Relaxed structures: GdScSi2

One point defect at a time was put into GdScSi2: Si vacancy (site 1 of 2); Si vacancy (site 2 of 2). The perfect cell has 28 atoms. Its lattice was held, and the atoms relaxed.

A neutral Si vacancy (site 1 of 2) in GdScSi2 (Amm2), 28-atom cell, spin-polarized, relaxed in PBE:
27
Lattice="3.7722 -6.2577 -5.1679 3.7722 -6.2577 5.1679 -3.7722 -8.3436 0" pbc="T T T"
Si -0.029 -12.485 -4.365
Si 3.801 -8.374 -4.365
Gd 1.886 -10.429 -3.702
Sc -0.01 -12.5 -1.456
Sc 3.782 -8.359 -1.456
Sc 3.765 -16.659 -1.439
Sc 3.777 -12.539 -1.427
Sc -0.005 -8.32 -1.427
Sc 0.007 -4.2 -1.439
Si 1.855 -14.6 -0.8
Si -1.871 -10.431 -0.806
Si 1.886 -10.429 -0.809
Si 5.643 -10.428 -0.806
Si 1.917 -6.258 -0.8
Si 3.78 -14.607 0.709
Si -0.008 -6.252 0.709
Si 0.018 -10.441 0.783
Si 3.754 -10.418 0.783
Gd 1.839 -12.589 1.442
Gd 1.934 -8.269 1.442
Gd 1.827 -16.609 1.453
Gd 5.645 -12.528 1.479
Gd -1.873 -8.331 1.479
Gd 1.945 -4.25 1.453
Sc 3.772 -6.258 3.91
Si 1.837 -12.501 4.34
Si 1.936 -8.358 4.34

A neutral Si vacancy (site 2 of 2) in GdScSi2 (Amm2), 28-atom cell, spin-polarized, relaxed in PBE:
27
Lattice="3.7722 -6.2577 -5.1679 3.7722 -6.2577 5.1679 -3.7722 -8.3436 0" pbc="T T T"
Si -0.004 -12.537 -4.364
Si 3.8 -8.332 -4.35
Gd 1.869 -10.407 -3.695
Gd 1.886 -14.601 -3.495
Sc -0.144 -12.439 -1.424
Sc 3.887 -12.443 -1.419
Sc 0.002 -8.359 -1.383
Sc 3.657 -8.416 -1.419
Sc 0 -4.172 -1.41
Si 1.865 -10.481 -0.803
Si -1.901 -10.384 -0.788
Si 5.679 -10.378 -0.803
Si 1.839 -6.26 -0.834
Si 0.037 -14.591 0.54
Si 3.735 -14.611 0.54
Si 0.004 -10.408 0.804
Si 3.772 -10.429 0.785
Si -0.028 -6.269 0.818
Gd 1.882 -16.638 1.439
Gd 1.89 -12.565 1.439
Gd 5.628 -12.555 1.461
Gd 1.916 -8.304 1.461
Gd 1.903 -4.194 1.473
Sc 0.144 -10.506 3.744
Sc -0.002 -14.586 3.785
Si 1.933 -8.341 4.334
Si 1.901 -12.561 4.38
